BaIrZnIn (R3m)

This crystal was derived from BaPtZnIn (R3m) by replacing Pt by Ir.

How was it computed?
The geometry is from r2SCAN (our DFT code, 500 eV cutoff) under symmetry constraints. Values from PBEsol (our DFT code) follow a separate relaxation.

Computing times, on virtual CPUs of a shared AMD EPYC server
Method | k-points | One run
r2SCAN (our DFT code) | 10×10×10 | 1.8 min on 1 CPU
PBEsol (our DFT code) | 10×10×10 | 50 s on 1 CPU
MS-B86bl (VASP) | 10×10×10 | not given
r2SCAN+rVV10 (VASP) | 10×10×10 | not given
HSE06 (our DFT code) | 8×8×8 | 54 s on 6 CPUs
One run is the wall time to compute the 4-atom cell from scratch, at fixed geometry with those k-points, plus any analysis of its bands, orbitals and charges, which differs between methods.

The plasma energy is the unscreened one, from the bands' slopes on the Fermi surface, which was sampled on a fine grid of its own, and not on the k-mesh. It is not the plasmon's energy, which is shifted by transitions between bands. Among metals that have been measured, Drude fits to optical data mostly come within 10% of such values for simple and noble metals. They are up to about 40% lower for transition metals and their compounds, and lower still for strongly correlated ones. The mean over directions is a root mean square, and can be far from the value in any one direction: here the values in the basal plane and along c differ by a factor of up to 1.7. Spin-orbit coupling can matter with Ir: in tests on metals with 5d elements, it lowered the plasma energy by 5% typically and 17% at most. The resistivity is only the part that phonons cause in a perfect, ordered crystal, by the Boltzmann equation with harmonic phonons and no thermal expansion. In tests, half of 74 compounds measured 1.1 to 2 times r2SCAN's value, or 1.2 to 2.1 times PBEsol's, in part from their defects. A quarter measured more, carbides often several times as much, and a few about a third less than was computed. Spin-orbit coupling is left out, and can matter with Ir: in tests with Ta, W, Re, Ir and Pt, leaving it out put the resistivity 4 to 36% low. The mean over directions is the inverse of the mean conductivity, and is near a polycrystal's value.

Where are the atoms?
Trigonal, R3m (No. 160, hexagonal axes), with a = 4.457 Å, c = 18.246 Å
Zn 3a (0, 0, 0.4606)
In 3a (0, 0, 0.1918)
Ba 3a (0, 0, 0.0006)
Ir 3a (0, 0, 0.8012)

What is known of its stability?
At 0 K, r2SCAN finds no imaginary vibration in a supercell of 256 atoms.

What does the calculation predict?
Property | Method and value
Formation energy (eV/atom) | r2SCAN gives −0.356, PBEsol gives −0.244
Volume per atom (Å³) | r2SCAN gives 26.16, PBEsol gives 25.24
Resistivity from phonons at 300 K (mean over directions), in μΩ cm | r2SCAN gives 54.9, PBEsol gives 48.4
Drude plasma energy (mean over directions), in eV | r2SCAN gives 3.63, PBEsol gives 3.66

It has no band gap in r2SCAN. It has none in HSE06 either.